Computed properties of Ge2BiScO5 (P3m1)

Ge2BiScO5 was built from Ge2SbAuO5 (P3m1; itself made from Ge2Sb2Te5 by substitution) by replacing Au by Sc, then replacing Sb by Bi.

We optimised the atoms and lattice with plane-wave rev-vdW-DF2 in VASP, keeping the symmetry.

Computing times, on virtual CPUs of a shared server
Method | k-points | One run
rev-vdW-DF2 (VASP) | 12×12×2 | 2.3 min on 2 CPUs
SCAN (VASP) | 12×12×2 | 4.7 min on 2 CPUs
One run is the wall time to compute the 9-atom cell from scratch, at fixed geometry with those k-points, plus any analysis of its bands, orbitals and charges, which differs between methods.

A machine-learned potential finds that this structure, once disturbed, distorts and gains at least 217 meV per atom. The density of states is a broadened average over interpolated bands, and can be 20% or more from the value at the Fermi level itself.

Method | Formation energy (eV/atom) | Volume per atom (Å³) | Density of states at E_F (states/eV per atom)
rev-vdW-DF2 | −1.687 | 14.53 | 0.24

It has no band gap in rev-vdW-DF2.

The crystal is trigonal (P3m1). Its primitive cell in fractional coordinates:
a, b, c = 3.299, 3.299, 13.871 Å; α, β, γ = 90°, 90°, 120°
O 0 0 0.9981
O 0.6667 0.3333 0.7944
O 0.3333 0.6667 0.1723
O 0.3333 0.6667 0.4742
O 0.6667 0.3333 0.327
Ge 0.3333 0.6667 0.935
Ge 0.6667 0.3333 0.1932
Bi 0 0 0.6908
Sc 0 0 0.415